Relaxed structures: CdGeAs2

In CdGeAs2, every Cd atom was replaced by Sn or Pb. Each began in the structure of CdGeAs2, and the atoms and the lattice relaxed within its symmetry.

SnGeAs2 (I-42d), unstable to distortion according to a learned potential, relaxed in r2SCAN (our DFT code) (doubtful: it relaxed to a cell whose proportions differ from the given one's by over 8%):
{"group": "I-42d", "cell": {"a": 6.82, "c": 8.8}, "sites": [["As", "8d", 0.2026, 0.75, 0.625], ["Ge", "4b", 0, 0, 0.5], ["Sn", "4a", 0, 0, 0]]}

SnGeAs2 (I-42d), unstable to distortion according to a learned potential, relaxed in HSE06 (our DFT code):
{"group": "I-42d", "cell": {"a": 6.881, "c": 8.529}, "sites": [["As", "8d", 0.1987, 0.75, 0.625], ["Ge", "4b", 0, 0, 0.5], ["Sn", "4a", 0, 0, 0]]}

SnGeAs2 (I-42d), unstable to distortion according to a learned potential, relaxed in HISS (our DFT code) (doubtful: it relaxed to a cell whose proportions differ from the given one's by over 8%):
{"group": "I-42d", "cell": {"a": 6.828, "c": 8.625}, "sites": [["As", "8d", 0.1966, 0.75, 0.625], ["Ge", "4b", 0, 0, 0.5], ["Sn", "4a", 0, 0, 0]]}

PbGeAs2 (I-42d), unstable to distortion according to a learned potential, relaxed in vdW-DF3-opt1 (Quantum ESPRESSO):
{"group": "I-42d", "cell": {"a": 7.08, "c": 8.197}, "sites": [["As", "8d", 0.1885, 0.75, 0.625], ["Ge", "4b", 0, 0, 0.5], ["Pb", "4a", 0, 0, 0]]}

PbGeAs2 (I-42d), unstable to distortion according to a learned potential, relaxed in HSE06 (our DFT code):
{"group": "I-42d", "cell": {"a": 7.002, "c": 8.629}, "sites": [["As", "8d", 0.1839, 0.75, 0.625], ["Ge", "4b", 0, 0, 0.5], ["Pb", "4a", 0, 0, 0]]}

PbGeAs2 (I-42d), unstable to distortion according to a learned potential, relaxed in HISS (our DFT code):
{"group": "I-42d", "cell": {"a": 6.949, "c": 8.681}, "sites": [["As", "8d", 0.1826, 0.75, 0.625], ["Ge", "4b", 0, 0, 0.5], ["Pb", "4a", 0, 0, 0]]}

PbGeAs2 (I-42d), held on the lattice of CdGeAs2, relaxed in HSE06 (our DFT code):
{"group": "I-42d", "cell": {"a": 5.985, "c": 11.315}, "sites": [["As", "8d", 0.1876, 0.75, 0.625], ["Ge", "4b", 0, 0, 0.5], ["Pb", "4a", 0, 0, 0]]}

PbGeAs2 (I-42d), held on the lattice of CdGeAs2, relaxed in HISS (our DFT code):
{"group": "I-42d", "cell": {"a": 5.943, "c": 11.237}, "sites": [["As", "8d", 0.1868, 0.75, 0.625], ["Ge", "4b", 0, 0, 0.5], ["Pb", "4a", 0, 0, 0]]}
